Relaxed structures: TaWN2

In TaWN2, every W atom was replaced by V, Cr, Nb or Mo. Each began in the structure of TaWN2, and the atoms and the lattice relaxed within its symmetry.

TaVN2 (Imm2), relaxed in r2SCAN (VASP):
{"group": "Imm2", "cell": {"a": 2.866, "b": 5.536, "c": 4.926}, "sites": [["N", "4d", 0, 0.2527, 0.3342], ["Ta", "2b", 0, 0.5, 0.0021], ["V", "2a", 0, 0, 0.9962]]}

TaCrN2 (Imm2), relaxed in r2SCAN (VASP):
{"group": "Imm2", "cell": {"a": 2.881, "b": 5.464, "c": 4.851}, "sites": [["Cr", "2a", 0, 0, 0], ["N", "4d", 0, 0.2494, 0.3334], ["Ta", "2b", 0, 0.5, 0.9999]]}

TaCrN2 (Imm2), relaxed in PBEsol (VASP):
{"group": "Imm2", "cell": {"a": 2.856, "b": 5.442, "c": 4.827}, "sites": [["Cr", "2a", 0, 0, 0.001], ["N", "4d", 0, 0.2503, 0.3331], ["Ta", "2b", 0, 0.5, 0.9994]]}

TaMoN2 (Imm2), relaxed in r2SCAN (VASP):
{"group": "Imm2", "cell": {"a": 2.924, "b": 5.712, "c": 5.017}, "sites": [["Mo", "2a", 0, 0, 0.0013], ["N", "4d", 0, 0.2463, 0.3329], ["Ta", "2b", 0, 0.5, 0.9996]]}

TaNbN2 (Imm2), held on the lattice of TaWN2, relaxed in r2SCAN (VASP):
{"group": "Imm2", "cell": {"a": 2.914, "b": 5.753, "c": 5.02}, "sites": [["N", "4d", 0, 0.2489, 0.3334], ["Nb", "2a", 0, 0, 0.9992], ["Ta", "2b", 0, 0.5, 0.0007]]}

TaNbN2 (Imm2), held on the lattice of TaWN2, relaxed in PBEsol (VASP):
{"group": "Imm2", "cell": {"a": 2.897, "b": 5.723, "c": 4.998}, "sites": [["N", "4d", 0, 0.2491, 0.3334], ["Nb", "2a", 0, 0, 0.9992], ["Ta", "2b", 0, 0.5, 0.0006]]}
